Relaxed structures: Mg4La2PtAg

Films of Mg4La2PtAg with (010) faces were cut to different thicknesses. Each has the bulk's composition, and bare surfaces. Indices refer to the conventional cell of the ordered crystal (Amm2). The in-plane lattice was held at the bulk's, and all atoms relaxed.

The (010) surface of Mg4La2PtAg (Amm2), 4.4 Å film, relaxed in r2SCAN:
16
Lattice="8.3106 0 0 0 10.5232 0 0 0 15.2019" pbc="T T F"
Mg 1.768 2.141 6.128
Mg 6.543 2.141 6.128
Ag 4.155 3.452 6.332
La 0 5.721 6.645
Mg 2.327 9.444 6.572
Mg 5.984 9.444 6.572
La 4.155 6.442 6.912
Pt 0 8.414 7.444
Pt 0 3.153 7.758
La 4.155 1.18 8.29
La 0 0.459 8.557
Mg 2.327 4.182 8.629
Mg 5.984 4.182 8.629
Ag 4.155 8.713 8.87
Mg 1.768 7.402 9.074
Mg 6.543 7.402 9.074

The (010) surface of Mg4La2PtAg (Amm2), 4.4 Å film, relaxed in PBEsol:
16
Lattice="8.2367 0 0 0 10.4121 0 0 0 15.2019" pbc="T T F"
Mg 1.752 2.099 6.133
Mg 6.485 2.099 6.133
Ag 4.118 3.437 6.347
Mg 2.334 9.36 6.568
Mg 5.903 9.36 6.568
La 0 5.635 6.657
La 4.118 6.396 6.915
Pt 0 8.313 7.407
Pt 0 3.107 7.795
La 4.118 1.19 8.287
La 0 0.429 8.545
Mg 2.334 4.154 8.633
Mg 5.903 4.154 8.633
Ag 4.118 8.643 8.855
Mg 1.752 7.305 9.069
Mg 6.485 7.305 9.069

The (010) surface of Mg4La2PtAg (Amm2), 6.6 Å film, relaxed in r2SCAN:
24
Lattice="8.3106 0 0 0 10.5232 0 0 0 17.4038" pbc="T T F"
Ag 4.155 3.413 6.521
La 0 5.42 6.504
Mg 2.388 9.573 6.46
Mg 5.923 9.573 6.46
La 4.155 6.48 6.56
Mg 1.581 2.237 6.698
Mg 6.73 2.237 6.698
Pt 0 8.195 6.785
La 4.155 1.194 8.702
Pt 0 3.344 8.702
Mg 2.519 4.397 8.702
Mg 5.792 4.397 8.702
Mg 1.686 7.448 8.702
Mg 6.625 7.448 8.702
Ag 4.155 8.715 8.702
La 0 10.392 8.702
Pt 0 8.195 10.619
Mg 1.581 2.237 10.706
Mg 6.73 2.237 10.706
La 4.155 6.48 10.843
Ag 4.155 3.413 10.883
La 0 5.42 10.9
Mg 2.388 9.573 10.944
Mg 5.923 9.573 10.944

The (010) surface of Mg4La2PtAg (Amm2), 6.6 Å film, relaxed in PBEsol:
24
Lattice="8.2367 0 0 0 10.4121 0 0 0 17.4038" pbc="T T F"
Ag 4.118 3.38 6.529
Mg 2.38 9.486 6.482
Mg 5.856 9.486 6.482
La 0 5.352 6.551
La 4.118 6.415 6.597
Mg 1.572 2.198 6.676
Mg 6.665 2.198 6.676
Pt 0 8.117 6.792
La 4.118 1.213 8.702
Pt 0 3.279 8.702
Mg 2.504 4.342 8.702
Mg 5.733 4.342 8.702
Mg 1.675 7.361 8.702
Mg 6.562 7.361 8.702
Ag 4.118 8.641 8.702
La 0 10.293 8.702
Pt 0 8.117 10.611
Mg 1.572 2.198 10.728
Mg 6.665 2.198 10.728
La 4.118 6.415 10.807
Ag 4.118 3.38 10.875
La 0 5.352 10.852
Mg 2.38 9.486 10.922
Mg 5.856 9.486 10.922

The (010) surface of Mg4La2PtAg (Amm2), 8.8 Å film, relaxed in r2SCAN:
32
Lattice="8.3106 0 0 0 10.5232 0 0 0 19.6056" pbc="T T F"
Mg 2.376 9.517 6.444
Mg 5.934 9.517 6.444
Mg 1.613 2.23 6.539
Mg 6.697 2.23 6.539
Ag 4.155 3.486 6.453
La 0 5.448 6.544
La 4.155 6.531 6.617
Pt 0 8.188 6.845
La 4.155 1.213 8.581
Pt 0 3.128 8.554
La 0 10.483 8.605
Mg 2.481 4.359 8.657
Mg 5.83 4.359 8.657
Ag 4.155 8.719 8.745
Mg 1.603 7.494 8.862
Mg 6.708 7.494 8.862
Mg 1.603 2.232 10.743
Mg 6.708 2.232 10.743
Ag 4.155 3.458 10.86
Mg 2.481 9.62 10.949
Mg 5.83 9.62 10.949
La 0 5.221 11.001
La 4.155 6.474 11.025
Pt 0 8.389 11.051
Pt 0 2.927 12.761
La 4.155 1.269 12.989
La 0 0.186 13.061
Mg 1.613 7.492 13.066
Mg 6.697 7.492 13.066
Mg 2.376 4.255 13.162
Mg 5.934 4.255 13.162
Ag 4.155 8.747 13.153

The (010) surface of Mg4La2PtAg (Amm2), 8.8 Å film, relaxed in PBEsol:
32
Lattice="8.2367 0 0 0 10.4121 0 0 0 19.6056" pbc="T T F"
Ag 4.118 3.447 6.488
Mg 2.366 9.431 6.473
Mg 5.871 9.431 6.473
Mg 1.603 2.192 6.555
Mg 6.633 2.192 6.555
La 0 5.372 6.594
La 4.118 6.46 6.65
Pt 0 8.104 6.863
La 4.118 1.223 8.609
Pt 0 3.099 8.574
La 0 10.367 8.631
Mg 2.473 4.325 8.681
Mg 5.764 4.325 8.681
Ag 4.118 8.639 8.733
Mg 1.597 7.396 8.869
Mg 6.639 7.396 8.869
Mg 1.597 2.19 10.737
Mg 6.639 2.19 10.737
Ag 4.118 3.433 10.873
Mg 2.473 9.531 10.925
Mg 5.764 9.531 10.925
La 0 5.161 10.975
La 4.118 6.429 10.997
Pt 0 8.305 11.031
Pt 0 2.898 12.743
La 0 0.166 13.012
La 4.118 1.254 12.956
Mg 2.366 4.225 13.132
Mg 5.871 4.225 13.132
Mg 1.603 7.398 13.051
Mg 6.633 7.398 13.051
Ag 4.118 8.653 13.118

The (010) surface of Mg4La2PtAg (Amm2), 11.0 Å film, relaxed in r2SCAN:
40
Lattice="8.3106 0 0 0 10.5232 0 0 0 21.8075" pbc="T T F"
Ag 4.155 3.437 6.427
Mg 2.366 9.547 6.441
Mg 5.945 9.547 6.441
Mg 1.605 2.236 6.543
Mg 6.706 2.236 6.543
La 0 5.466 6.561
La 4.155 6.47 6.61
Pt 0 8.221 6.813
La 0 0.003 8.64
La 4.155 1.232 8.614
Pt 0 3.104 8.612
Ag 4.155 8.761 8.642
Mg 2.483 4.304 8.661
Mg 5.828 4.304 8.661
Mg 1.622 7.511 8.788
Mg 6.688 7.511 8.788
Mg 1.556 2.247 10.904
Mg 6.755 2.247 10.904
Ag 4.155 3.452 10.904
La 0 5.22 10.904
La 4.155 6.49 10.904
Pt 0 8.276 10.904
Mg 2.491 9.612 10.904
Mg 5.819 9.612 10.904
Mg 1.622 7.511 13.019
Mg 6.688 7.511 13.019
Mg 2.483 4.304 13.146
Mg 5.828 4.304 13.146
La 0 0.003 13.168
La 4.155 1.232 13.194
Pt 0 3.104 13.196
Ag 4.155 8.761 13.165
Pt 0 8.221 14.995
La 0 5.466 15.246
La 4.155 6.47 15.198
Mg 1.605 2.236 15.264
Mg 6.706 2.236 15.264
Ag 4.155 3.437 15.381
Mg 2.366 9.547 15.366
Mg 5.945 9.547 15.366

The (010) surface of Mg4La2PtAg (Amm2), 11.0 Å film, relaxed in PBEsol:
40
Lattice="8.2367 0 0 0 10.4121 0 0 0 21.8075" pbc="T T F"
Ag 4.118 3.406 6.472
Mg 2.358 9.455 6.484
Mg 5.879 9.455 6.484
Mg 1.598 2.194 6.573
Mg 6.639 2.194 6.573
La 0 5.384 6.632
La 4.118 6.408 6.664
Pt 0 8.129 6.848
La 4.118 1.244 8.643
Pt 0 3.066 8.638
Mg 2.469 4.273 8.696
Mg 5.768 4.273 8.696
Ag 4.118 8.68 8.666
La 0 10.401 8.669
Mg 1.62 7.412 8.816
Mg 6.617 7.412 8.816
Mg 1.548 2.208 10.904
Mg 6.689 2.208 10.904
Ag 4.118 3.422 10.904
La 0 5.169 10.904
La 4.118 6.436 10.904
Pt 0 8.211 10.904
Mg 2.48 9.533 10.904
Mg 5.757 9.533 10.904
Mg 1.62 7.412 12.992
Mg 6.617 7.412 12.992
Mg 2.469 4.273 13.112
Mg 5.768 4.273 13.112
Ag 4.118 8.68 13.142
La 0 10.401 13.139
La 4.118 1.244 13.165
Pt 0 3.066 13.169
Pt 0 8.129 14.96
La 4.118 6.408 15.143
Mg 1.598 2.194 15.235
Mg 6.639 2.194 15.235
La 0 5.384 15.175
Ag 4.118 3.406 15.335
Mg 2.358 9.455 15.324
Mg 5.879 9.455 15.324
